Relaxed structures: NaH

Films of NaH with (110) faces were cut to different thicknesses. Each has the bulk's composition, and bare surfaces. The in-plane lattice was held at the bulk's, and all atoms relaxed.

NaH (Fm-3m), relaxed in revPBE (ABINIT):
{"group": "Fm-3m", "cell": {"a": 4.941}, "sites": [["H", "4b", 0, 0, 0.5], ["Na", "4a", 0, 0, 0]]}

The (110) surface of NaH (Fm-3m), 3.4 Å film, relaxed in PBE (VASP):
4
Lattice="4.8299 0 0 0 3.4153 0 0 0 14.7076" pbc="T T F"
H 0 1.708 6.612
Na 2.415 1.708 6.742
Na 0 0 7.966
H 2.415 0 8.096

The (110) surface of NaH (Fm-3m), 3.4 Å film, relaxed in revPBE (ABINIT):
4
Lattice="4.9406 0 0 0 3.4935 0 0 0 14.7076" pbc="T T F"
H 0 1.747 6.609
Na 2.47 1.747 6.742
Na 0 0 7.966
H 2.47 0 8.098

The (110) surface of NaH (Fm-3m), 5.1 Å film, relaxed in PBE (VASP):
6
Lattice="4.8299 0 0 0 3.4153 0 0 0 16.4153" pbc="T T F"
H 0 1.708 6.573
Na 2.415 1.708 6.617
Na 0 0 8.208
H 2.415 0 8.208
H 0 1.708 9.843
Na 2.415 1.708 9.799

The (110) surface of NaH (Fm-3m), 5.1 Å film, relaxed in revPBE (ABINIT):
6
Lattice="4.9406 0 0 0 3.4935 0 0 0 16.4153" pbc="T T F"
H 0 1.747 6.541
Na 2.47 1.747 6.587
Na 0 0 8.208
H 2.47 0 8.208
Na 2.47 1.747 9.828
H 0 1.747 9.874

The (110) surface of NaH (Fm-3m), 6.8 Å film, relaxed in PBE (VASP):
8
Lattice="4.8299 0 0 0 3.4153 0 0 0 18.1229" pbc="T T F"
H 0 1.708 6.576
Na 2.415 1.708 6.658
Na 0 0 8.111
H 2.415 0 8.178
H 0 1.708 9.945
Na 2.415 1.708 10.012
Na 0 0 11.465
H 2.415 0 11.547

The (110) surface of NaH (Fm-3m), 6.8 Å film, relaxed in revPBE (ABINIT):
8
Lattice="4.9406 0 0 0 3.4935 0 0 0 18.1229" pbc="T T F"
H 0 1.747 6.529
Na 2.47 1.747 6.616
Na 0 0 8.078
H 2.47 0 8.146
H 0 1.747 9.977
Na 2.47 1.747 10.045
Na 0 0 11.507
H 2.47 0 11.593

The (110) surface of NaH (Fm-3m), 8.5 Å film, relaxed in PBE (VASP):
10
Lattice="4.8299 0 0 0 3.4153 0 0 0 19.8305" pbc="T T F"
H 0 1.708 6.575
Na 2.415 1.708 6.638
Na 0 0 8.145
H 2.415 0 8.179
H 0 1.708 9.915
Na 2.415 1.708 9.915
Na 0 0 11.686
H 2.415 0 11.652
Na 2.415 1.708 13.193
H 0 1.708 13.255

The (110) surface of NaH (Fm-3m), 8.5 Å film, relaxed in revPBE (ABINIT):
10
Lattice="4.9406 0 0 0 3.4935 0 0 0 19.8305" pbc="T T F"
H 0 1.747 6.509
Na 2.47 1.747 6.575
Na 0 0 8.101
H 2.47 0 8.135
H 0 1.747 9.915
Na 2.47 1.747 9.915
Na 0 0 11.73
H 2.47 0 11.696
H 0 1.747 13.322
Na 2.47 1.747 13.256
